Relaxed structures from a DFT study of Si (Fd-3m) with Sn on 0.463% of the Si sites (2.3×10²⁰ cm⁻³); periodic array of neutral dopants, at the undoped r2SCAN lattice

They can include metastable forms, forms that only their symmetry keeps from distorting, and reference structures, such as a clean host or a free molecule. Many lattices were held, and may come from another functional.

A doped cell (215 Si and 1 Sn atoms), relaxed in r2SCAN on the undoped crystal's lattice:
216
Lattice="16.333 0 0 0 16.333 0 0 0 16.333" pbc="T T T"
Si 0.648 0.683 0.713
Si 6.157 0.678 0.713
Si 11.569 0.681 0.682
Si 3.4 3.435 0.713
Si 8.847 3.403 0.68
Si 14.287 3.405 0.683
Si 0.678 6.129 0.683
Si 6.125 6.125 0.68
Si 11.568 6.126 0.682
Si 3.403 8.847 0.682
Si 8.848 8.846 0.682
Si 14.29 8.848 0.682
Si 0.681 11.569 0.68
Si 6.127 11.565 0.683
Si 11.57 11.568 0.682
Si 3.405 14.259 0.713
Si 8.851 14.289 0.683
Si 14.291 14.292 0.68
Si 4.762 2.04 2.044
Si 10.209 2.042 2.043
Si 7.486 4.763 2.041
Si 12.928 4.766 2.044
Si 4.764 7.487 2.043
Si 10.208 7.486 2.043
Si 15.65 7.488 2.044
Si 2.041 10.207 2.043
Si 7.488 10.206 2.044
Si 12.931 10.208 2.043
Si 10.21 12.928 2.044
Si 15.653 12.931 2.041
Si 2.043 15.654 2.044
Si 12.929 15.652 2.043
Si 15.629 2.043 2.065
Si 2.04 4.787 2.065
Si 4.765 12.907 2.065
Si 7.509 15.651 2.065
Si 3.403 0.681 3.407
Si 8.861 0.681 3.417
Si 14.277 0.68 3.417
Si 0.678 3.405 3.407
Si 6.125 3.403 3.403
Si 11.568 3.404 3.404
Si 3.403 6.139 3.417
Si 8.847 6.125 3.403
Si 14.29 6.126 3.404
Si 0.679 8.848 3.404
Si 6.127 8.846 3.404
Si 11.569 8.847 3.403
Si 3.402 11.555 3.417
Si 8.848 11.568 3.404
Si 14.292 11.569 3.403
Si 0.681 14.292 3.403
Si 6.127 14.289 3.407
Si 11.57 14.29 3.404
Si 2.04 2.043 4.766
Si 7.488 2.042 4.765
Si 12.924 2.044 4.77
Si 4.764 4.765 4.765
Si 10.208 4.765 4.763
Si 15.65 4.766 4.766
Si 2.04 7.493 4.77
Si 7.487 7.486 4.763
Si 12.93 7.487 4.765
Si 4.766 10.202 4.77
Si 10.209 10.207 4.765
Si 15.651 10.208 4.763
Si 2.041 12.929 4.765
Si 7.488 12.928 4.766
Si 12.931 12.929 4.763
Si 4.765 15.651 4.766
Si 10.215 15.65 4.77
Si 15.651 15.652 4.765
Si 0.679 0.681 6.125
Si 6.126 0.681 6.125
Si 11.569 0.681 6.125
Si 3.403 3.404 6.125
Si 8.848 3.404 6.124
Si 14.29 3.404 6.126
Si 0.679 6.126 6.126
Si 6.127 6.126 6.124
Si 11.569 6.125 6.125
Si 3.403 8.847 6.125
Si 8.847 8.847 6.125
Si 14.291 8.847 6.125
Si 0.679 11.568 6.124
Si 6.127 11.568 6.126
Si 11.569 11.569 6.125
Si 3.403 14.29 6.125
Si 8.848 14.29 6.126
Si 14.29 14.29 6.124
Si 4.765 2.043 7.484
Si 10.215 2.044 7.479
Si 15.651 2.042 7.485
Si 2.041 4.765 7.485
Si 7.488 4.766 7.484
Si 12.931 4.765 7.486
Si 4.766 7.493 7.479
Si 10.209 7.487 7.485
Si 15.651 7.486 7.486
Si 2.04 10.202 7.479
Si 7.487 10.208 7.486
Si 12.93 10.207 7.485
Si 4.764 12.929 7.485
Si 10.208 12.929 7.486
Si 15.65 12.928 7.484
Si 2.04 15.651 7.484
Si 7.488 15.652 7.485
Si 12.924 15.65 7.479
Si 3.403 0.681 8.843
Si 8.861 0.68 8.833
Si 14.277 0.681 8.833
Si 0.681 3.403 8.847
Si 6.127 3.405 8.843
Si 11.57 3.404 8.846
Si 3.402 6.139 8.833
Si 8.848 6.126 8.846
Si 14.292 6.125 8.847
Si 0.679 8.846 8.846
Si 6.127 8.848 8.846
Si 11.569 8.847 8.847
Si 3.403 11.555 8.833
Si 8.847 11.569 8.847
Si 14.29 11.568 8.846
Si 0.678 14.289 8.843
Si 6.125 14.292 8.847
Si 11.568 14.29 8.846
Si 2.043 2.04 10.206
Si 7.509 2.043 10.185
Si 12.929 2.042 10.207
Si 4.765 4.787 10.185
Si 10.21 4.766 10.206
Si 15.653 4.763 10.209
Si 2.041 7.487 10.207
Si 7.488 7.488 10.206
Si 12.931 7.486 10.207
Si 4.764 10.207 10.207
Si 10.208 10.208 10.207
Si 15.65 10.206 10.206
Si 2.04 12.907 10.185
Si 7.486 12.931 10.209
Si 12.928 12.928 10.206
Si 4.762 15.654 10.206
Si 10.209 15.652 10.207
Si 15.629 15.651 10.185
Si 0.648 0.678 11.537
Si 6.157 0.683 11.537
Si 3.405 3.435 11.537
Si 3.4 14.259 11.537
Si 11.569 0.681 11.568
Si 8.851 3.405 11.567
Si 14.291 3.403 11.569
Si 0.681 6.125 11.569
Si 6.127 6.129 11.567
Si 11.57 6.126 11.568
Si 3.403 8.847 11.568
Si 8.848 8.848 11.568
Si 14.29 8.846 11.568
Si 0.678 11.565 11.567
Si 6.125 11.569 11.569
Si 11.568 11.568 11.568
Si 8.847 14.292 11.569
Si 14.287 14.289 11.567
Si 4.865 2.143 12.829
Si 1.941 15.551 12.829
Si 10.21 2.043 12.929
Si 15.65 2.04 12.932
Si 2.043 4.766 12.932
Si 7.509 4.787 12.929
Si 12.929 4.765 12.93
Si 4.765 7.488 12.929
Si 10.215 7.493 12.928
Si 15.651 7.487 12.93
Si 2.04 10.206 12.929
Si 7.488 10.207 12.93
Si 12.924 10.202 12.928
Si 4.762 12.928 12.932
Si 10.209 12.929 12.93
Si 15.629 12.907 12.929
Si 7.488 15.654 12.932
Si 12.929 15.651 12.929
Sn 3.403 0.681 14.291
Si 8.851 0.681 14.291
Si 14.287 0.681 14.291
Si 0.648 3.435 14.294
Si 6.157 3.435 14.289
Si 11.569 3.404 14.291
Si 3.403 6.129 14.291
Si 8.861 6.139 14.292
Si 14.277 6.139 14.291
Si 0.679 8.847 14.291
Si 6.126 8.847 14.291
Si 11.569 8.847 14.291
Si 3.403 11.565 14.291
Si 8.861 11.555 14.291
Si 14.277 11.555 14.292
Si 0.648 14.259 14.289
Si 6.157 14.259 14.294
Si 11.569 14.29 14.291
Si 7.488 2.04 15.651
Si 12.929 2.043 15.654
Si 4.762 4.766 15.651
Si 10.209 4.765 15.653
Si 15.629 4.787 15.654
Si 2.04 7.488 15.654
Si 7.488 7.487 15.653
Si 12.924 7.493 15.654
Si 4.765 10.206 15.654
Si 10.215 10.202 15.654
Si 15.651 10.207 15.653
Si 2.043 12.928 15.651
Si 7.509 12.907 15.654
Si 12.929 12.929 15.653
Si 10.21 15.651 15.654
Si 15.65 15.654 15.651
Si 1.941 2.143 15.754
Si 4.865 15.551 15.754
